Relaxed structures: Ca2Pd3AgGa4

In Ca2Pd3AgGa4, every Ga atom was replaced by In or Sn. Each began in the structure of Ca2Pd3AgGa4, and the atoms and the lattice relaxed within its symmetry.

Ca2Pd3AgIn4 (P-4m2), relaxed in PBEsol (VASP):
{"group": "P-4m2", "cell": {"a": 4.278, "c": 11.996}, "sites": [["Ag", "1b", 0.5, 0.5, 0], ["Ca", "2g", 0, 0.5, 0.2655], ["In", "1c", 0.5, 0.5, 0.5], ["In", "1d", 0, 0, 0.5], ["In", "2g", 0, 0.5, 0.8607], ["Pd", "1a", 0, 0, 0], ["Pd", "2g", 0, 0.5, 0.6423]]}

Ca2Pd3AgSn4 (P-4m2), relaxed in PBEsol (VASP):
{"group": "P-4m2", "cell": {"a": 4.502, "c": 10.978}, "sites": [["Ag", "1b", 0.5, 0.5, 0], ["Ca", "2g", 0, 0.5, 0.246], ["Pd", "1a", 0, 0, 0], ["Pd", "2g", 0, 0.5, 0.6314], ["Sn", "1c", 0.5, 0.5, 0.5], ["Sn", "1d", 0, 0, 0.5], ["Sn", "2g", 0, 0.5, 0.8666]]}

Ca2Pd3AgSn4 (P-4m2), held on the lattice of Ca2Pd3AgGa4, relaxed in r2SCAN (VASP):
{"group": "P-4m2", "cell": {"a": 4.19, "c": 10.91}, "sites": [["Ag", "1b", 0.5, 0.5, 0], ["Ca", "2g", 0, 0.5, 0.25], ["Pd", "1a", 0, 0, 0], ["Pd", "2g", 0, 0.5, 0.6377], ["Sn", "1c", 0.5, 0.5, 0.5], ["Sn", "1d", 0, 0, 0.5], ["Sn", "2g", 0, 0.5, 0.8621]]}

Ca2Pd3AgSn4 (P-4m2), held on the lattice of Ca2Pd3AgGa4, relaxed in PBEsol (VASP):
{"group": "P-4m2", "cell": {"a": 4.125, "c": 10.988}, "sites": [["Ag", "1b", 0.5, 0.5, 0], ["Ca", "2g", 0, 0.5, 0.2502], ["Pd", "1a", 0, 0, 0], ["Pd", "2g", 0, 0.5, 0.6392], ["Sn", "1c", 0.5, 0.5, 0.5], ["Sn", "1d", 0, 0, 0.5], ["Sn", "2g", 0, 0.5, 0.8608]]}
